Relaxed structures: CoSnF6

In CoSnF6, every F atom was replaced by H, Cl or Br. Each began in the structure of CoSnF6, and the atoms and the lattice relaxed within its symmetry.

CoSnF6 (R-3), spin-polarized, relaxed in r2SCAN (VASP):
{"group": "R-3", "cell": {"a": 5.129, "c": 13.884}, "sites": [["Co", "3a", 0, 0, 0], ["F", "18f", 0.0041, 0.3666, 0.2492], ["Sn", "3b", 0, 0, 0.5]]}

CoSnF6 (R-3), spin-polarized, relaxed in PBEsol (VASP):
{"group": "R-3", "cell": {"a": 5.189, "c": 13.801}, "sites": [["Co", "3a", 0, 0, 0], ["F", "18f", 0.0012, 0.6285, 0.2496], ["Sn", "3b", 0, 0, 0.5]]}

CoSnF6 (R-3), spin-polarized, relaxed in N12 (VASP):
{"group": "R-3", "cell": {"a": 5.288, "c": 13.75}, "sites": [["Co", "3a", 0, 0, 0], ["F", "18f", 0.0018, 0.604, 0.2494], ["Sn", "3b", 0, 0, 0.5]]}

CoSnH6 (R-3), unstable to distortion according to a learned potential, relaxed in PBEsol (VASP):
{"group": "R-3", "cell": {"a": 4.25, "c": 11.529}, "sites": [["Co", "3a", 0, 0, 0], ["H", "18f", 0.0021, 0.6164, 0.5969], ["Sn", "3b", 0, 0, 0.5]]}

CoSnH6 (R-3), unstable to distortion according to a learned potential, relaxed in N12 (VASP):
{"group": "R-3", "cell": {"a": 4.282, "c": 11.554}, "sites": [["Co", "3a", 0, 0, 0], ["H", "18f", 0.0152, 0.6348, 0.595], ["Sn", "3b", 0, 0, 0.5]]}

CoSnCl6 (R-3), spin-polarized, relaxed in r2SCAN (VASP):
{"group": "R-3", "cell": {"a": 6.159, "c": 16.642}, "sites": [["Cl", "18f", 0.0015, 0.3438, 0.7491], ["Co", "3a", 0, 0, 0], ["Sn", "3b", 0, 0, 0.5]]}

CoSnCl6 (R-3), spin-polarized, relaxed in N12 (VASP):
{"group": "R-3", "cell": {"a": 6.195, "c": 16.434}, "sites": [["Cl", "18f", 0.0047, 0.6494, 0.7485], ["Co", "3a", 0, 0, 0], ["Sn", "3b", 0, 0, 0.5]]}

CoSnBr6 (R-3), spin-polarized, relaxed in PBEsol (VASP):
{"group": "R-3", "cell": {"a": 6.474, "c": 17.437}, "sites": [["Br", "18f", 0.0022, 0.3223, 0.9198], ["Co", "3a", 0, 0, 0], ["Sn", "3b", 0, 0, 0.5]]}

CoSnBr6 (R-3), spin-polarized, relaxed in N12 (VASP):
{"group": "R-3", "cell": {"a": 6.603, "c": 17.425}, "sites": [["Br", "18f", 0.009, 0.656, 0.7473], ["Co", "3a", 0, 0, 0], ["Sn", "3b", 0, 0, 0.5]]}
